Relaxed structures: Ti2SiGe

Biaxial strain was applied to Ti2SiGe in the (001) plane. Positive strain is tensile. Indices refer to the conventional cell of the ordered crystal (C2/m). The atoms and the rest of the lattice relaxed, so that the only stress is the imposed one.

Ti2SiGe (C2/m), relaxed in PBEsol (GPAW):
{"group": "C2/m", "cell": {"a": 5.666, "b": 7.536, "c": 2.835, "beta": 100.34}, "sites": [["Ge", "2a", 0, 0, 0], ["Si", "2b", 0, 0.5, 0], ["Ti", "4f", 0.25, 0.25, 0.5]]}

Ti2SiGe (C2/m), relaxed in PBE (CP2K):
{"group": "C2/m", "cell": {"a": 5.816, "b": 7.564, "c": 2.907, "beta": 101.86}, "sites": [["Ge", "2a", 0, 0, 0], ["Si", "2b", 0, 0.5, 0], ["Ti", "4f", 0.25, 0.25, 0.5]]}

Ti2SiGe (C2/m), -1% biaxial strain in the (001) plane, relaxed in PBEsol (GPAW):
{"group": "C2/m", "cell": {"a": 5.609, "b": 7.461, "c": 2.857, "beta": 99.96}, "sites": [["Ge", "2a", 0, 0, 0], ["Si", "2b", 0, 0.5, 0], ["Ti", "4f", 0.25, 0.25, 0.5]]}

Ti2SiGe (C2/m), -1% biaxial strain in the (001) plane, relaxed in r2SCAN (VASP):
{"group": "C2/m", "cell": {"a": 5.698, "b": 7.454, "c": 2.901, "beta": 100.93}, "sites": [["Ge", "2a", 0, 0, 0], ["Si", "2b", 0, 0.5, 0], ["Ti", "4f", 0.25, 0.25, 0.5]]}

Ti2SiGe (C2/m), -1% biaxial strain in the (001) plane, relaxed in PBE (CP2K):
{"group": "C2/m", "cell": {"a": 5.758, "b": 7.489, "c": 2.935, "beta": 101.59}, "sites": [["Ge", "2a", 0, 0, 0], ["Si", "2b", 0, 0.5, 0], ["Ti", "4f", 0.25, 0.25, 0.5]]}

Ti2SiGe (C2/m), +1% biaxial strain in the (001) plane, relaxed in PBEsol (GPAW):
{"group": "C2/m", "cell": {"a": 5.723, "b": 7.612, "c": 2.816, "beta": 100.77}, "sites": [["Ge", "2a", 0, 0, 0], ["Si", "2b", 0, 0.5, 0], ["Ti", "4f", 0.25, 0.25, 0.5]]}

Ti2SiGe (C2/m), +1% biaxial strain in the (001) plane, relaxed in r2SCAN (VASP):
{"group": "C2/m", "cell": {"a": 5.813, "b": 7.605, "c": 2.854, "beta": 101.48}, "sites": [["Ge", "2a", 0, 0, 0], ["Si", "2b", 0, 0.5, 0], ["Ti", "4f", 0.25, 0.25, 0.5]]}

Ti2SiGe (C2/m), +1% biaxial strain in the (001) plane, relaxed in PBE (CP2K):
{"group": "C2/m", "cell": {"a": 5.875, "b": 7.641, "c": 2.884, "beta": 102.24}, "sites": [["Ge", "2a", 0, 0, 0], ["Si", "2b", 0, 0.5, 0], ["Ti", "4f", 0.25, 0.25, 0.5]]}

Ti2SiGe (C2/m), +2% biaxial strain in the (001) plane, relaxed in PBEsol (GPAW):
{"group": "C2/m", "cell": {"a": 5.779, "b": 7.687, "c": 2.798, "beta": 101.23}, "sites": [["Ge", "2a", 0, 0, 0], ["Si", "2b", 0, 0.5, 0], ["Ti", "4f", 0.25, 0.25, 0.5]]}

Ti2SiGe (C2/m), +2% biaxial strain in the (001) plane, relaxed in r2SCAN (VASP):
{"group": "C2/m", "cell": {"a": 5.871, "b": 7.68, "c": 2.835, "beta": 101.88}, "sites": [["Ge", "2a", 0, 0, 0], ["Si", "2b", 0, 0.5, 0], ["Ti", "4f", 0.25, 0.25, 0.5]]}

Ti2SiGe (C2/m), +2% biaxial strain in the (001) plane, relaxed in PBE (CP2K):
{"group": "C2/m", "cell": {"a": 5.933, "b": 7.716, "c": 2.865, "beta": 102.7}, "sites": [["Ge", "2a", 0, 0, 0], ["Si", "2b", 0, 0.5, 0], ["Ti", "4f", 0.25, 0.25, 0.5]]}

Ti2SiGe (C2/m), +2% biaxial strain in the (001) plane, other dimensions held, relaxed in PBEsol (GPAW):
{"group": "C2/m", "cell": {"a": 5.779, "b": 7.687, "c": 2.837, "beta": 100.54}, "sites": [["Ge", "2a", 0, 0, 0], ["Si", "2b", 0, 0.5, 0], ["Ti", "4f", 0.25, 0.25, 0.5]]}

Ti2SiGe (C2/m), +2% biaxial strain in the (001) plane, other dimensions held, relaxed in r2SCAN (VASP):
{"group": "C2/m", "cell": {"a": 5.871, "b": 7.68, "c": 2.877, "beta": 101.37}, "sites": [["Ge", "2a", 0, 0, 0], ["Si", "2b", 0, 0.5, 0], ["Ti", "4f", 0.25, 0.25, 0.5]]}

Ti2SiGe (C2/m), +2% biaxial strain in the (001) plane, other dimensions held, relaxed in PBE (CP2K):
{"group": "C2/m", "cell": {"a": 5.932, "b": 7.716, "c": 2.909, "beta": 102.06}, "sites": [["Ge", "2a", 0, 0, 0], ["Si", "2b", 0, 0.5, 0], ["Ti", "4f", 0.25, 0.25, 0.5]]}
